Relaxed structures: SnTe

In SnTe, one Sn atom in 16 was replaced by Ca, Rh or Re. All runs used one cell of 32 atoms, in which the atoms and the lattice relaxed.

Ca substituting for Sn in SnTe (Fm-3m), 1 in 16, relaxed in r2SCAN (VASP):
{"group": "Im-3m", "cell": {"a": 12.757}, "sites": [["Ca", "2a", 0, 0, 0], ["Sn", "6b", 0, 0, 0.5], ["Sn", "24h", 0, 0.25, 0.25], ["Te", "8c", 0.25, 0.25, 0.25], ["Te", "12d", 0, 0.25, 0.5], ["Te", "12e", 0, 0, 0.2497]]}

Ca substituting for Sn in SnTe (Fm-3m), 1 in 16, relaxed in PBEsol (VASP):
{"group": "Im-3m", "cell": {"a": 12.596}, "sites": [["Ca", "2a", 0, 0, 0], ["Sn", "6b", 0, 0, 0.5], ["Sn", "24h", 0, 0.2499, 0.2499], ["Te", "8c", 0.25, 0.25, 0.25], ["Te", "12d", 0, 0.25, 0.5], ["Te", "12e", 0, 0, 0.2497]]}

Rh substituting for Sn in SnTe (Fm-3m), 1 in 16, spin-polarized, relaxed in r2SCAN (VASP):
{"group": "Im-3m", "cell": {"a": 12.61}, "sites": [["Rh", "2a", 0, 0, 0], ["Sn", "6b", 0, 0, 0.5], ["Sn", "24h", 0, 0.2485, 0.2485], ["Te", "8c", 0.25, 0.25, 0.25], ["Te", "12d", 0, 0.25, 0.5], ["Te", "12e", 0, 0, 0.2248]]}

Rh substituting for Sn in SnTe (Fm-3m), 1 in 16, spin-polarized, relaxed in PBEsol (VASP):
{"group": "Im-3m", "cell": {"a": 12.451}, "sites": [["Rh", "2a", 0, 0, 0], ["Sn", "6b", 0, 0, 0.5], ["Sn", "24h", 0, 0.2487, 0.2487], ["Te", "8c", 0.25, 0.25, 0.25], ["Te", "12d", 0, 0.25, 0.5], ["Te", "12e", 0, 0, 0.2217]]}

Re substituting for Sn in SnTe (Fm-3m), 1 in 16, spin-polarized, relaxed in r2SCAN (VASP):
{"group": "Im-3m", "cell": {"a": 12.613}, "sites": [["Re", "2a", 0, 0, 0], ["Sn", "6b", 0, 0, 0.5], ["Sn", "24h", 0, 0.2485, 0.2485], ["Te", "8c", 0.25, 0.25, 0.25], ["Te", "12d", 0, 0.25, 0.5], ["Te", "12e", 0, 0, 0.2195]]}

Re substituting for Sn in SnTe (Fm-3m), 1 in 16, spin-polarized, relaxed in PBEsol (VASP):
{"group": "Im-3m", "cell": {"a": 12.458}, "sites": [["Re", "2a", 0, 0, 0], ["Sn", "6b", 0, 0, 0.5], ["Sn", "24h", 0, 0.2489, 0.2489], ["Te", "8c", 0.25, 0.25, 0.25], ["Te", "12d", 0, 0.25, 0.5], ["Te", "12e", 0, 0, 0.2189]]}
